Relaxed structures: Zr3C2N

In Zr3C2N, a fraction x of the Zr atoms was replaced by Hf. Every composition used one cell of 12 atoms with 6 of these sites, and the atoms and the lattice relaxed.

Zr3C2N (C2/m), relaxed in r2SCAN (VASP):
{"group": "C2/m", "cell": {"a": 5.726, "b": 3.305, "c": 8.098, "beta": 90.0}, "sites": [["C", "4i", 0.1667, 0.5, 0.1722], ["N", "2c", 0, 0, 0.5], ["Zr", "2a", 0, 0, 0], ["Zr", "4i", 0.1665, 0.5, 0.6701]]}

Zr3C2N (C2/m), relaxed in PBEsol (VASP):
{"group": "C2/m", "cell": {"a": 5.681, "b": 3.279, "c": 8.028, "beta": 90.01}, "sites": [["C", "4i", 0.1667, 0.5, 0.1715], ["N", "2c", 0, 0, 0.5], ["Zr", "2a", 0, 0, 0], ["Zr", "4i", 0.1664, 0.5, 0.6691]]}

HfZr5C4N2 (C2/m), relaxed in PBEsol (VASP):
{"group": "C2/m", "cell": {"a": 16.982, "b": 3.272, "c": 5.668, "beta": 109.48}, "sites": [["C", "4i", 0.0845, 0.5, 0.9197], ["C", "4i", 0.0852, 0, 0.4166], ["Hf", "2a", 0, 0, 0], ["N", "4i", 0.2498, 0.5, 0.7505], ["Zr", "2d", 0, 0.5, 0.5], ["Zr", "4i", 0.1651, 0, 0.8317], ["Zr", "4i", 0.1653, 0.5, 0.3316]]}

Hf2ZrC2N (Cm), relaxed in PBEsol (VASP):
{"group": "Cm", "cell": {"a": 16.873, "b": 3.249, "c": 5.629, "beta": 109.48}, "sites": [["C", "2a", 0.0861, 0, 0.4219], ["C", "2a", 0.0872, 0.5, 0.9181], ["C", "2a", 0.4143, 0, 0.081], ["C", "2a", 0.4143, 0.5, 0.5809], ["Hf", "2a", 0.0002, 0.5, 0.5002], ["Hf", "2a", 0.1651, 0.5, 0.3318], ["Hf", "2a", 0.1652, 0, 0.8315], ["Hf", "2a", 0.3348, 0, 0.6679], ["N", "2a", 0.2484, 0, 0.2527], ["N", "2a", 0.2496, 0.5, 0.7453], ["Zr", "2a", 0.0002, 0, 0.0002], ["Zr", "2a", 0.3346, 0.5, 0.1685]]}

Hf5ZrC4N2 (C2/m), relaxed in PBEsol (VASP):
{"group": "C2/m", "cell": {"a": 16.837, "b": 3.241, "c": 5.615, "beta": 109.47}, "sites": [["C", "4i", 0.0863, 0.5, 0.9214], ["C", "4i", 0.087, 0, 0.4185], ["Hf", "2a", 0, 0, 0], ["Hf", "4i", 0.1651, 0, 0.8317], ["Hf", "4i", 0.1653, 0.5, 0.3317], ["N", "4i", 0.2498, 0.5, 0.7505], ["Zr", "2d", 0, 0.5, 0.5]]}

Hf3C2N (C2/m), relaxed in r2SCAN (VASP):
{"group": "C2/m", "cell": {"a": 5.633, "b": 3.251, "c": 7.963, "beta": 90.0}, "sites": [["C", "4i", 0.1667, 0.5, 0.828], ["Hf", "2a", 0, 0, 0], ["Hf", "4i", 0.1666, 0.5, 0.3288], ["N", "2c", 0, 0, 0.5]]}

Hf3C2N (C2/m), relaxed in PBEsol (VASP):
{"group": "C2/m", "cell": {"a": 5.603, "b": 3.234, "c": 7.913, "beta": 90.01}, "sites": [["C", "4i", 0.1667, 0.5, 0.1714], ["Hf", "2a", 0, 0, 0], ["Hf", "4i", 0.1665, 0.5, 0.6701], ["N", "2c", 0, 0, 0.5]]}
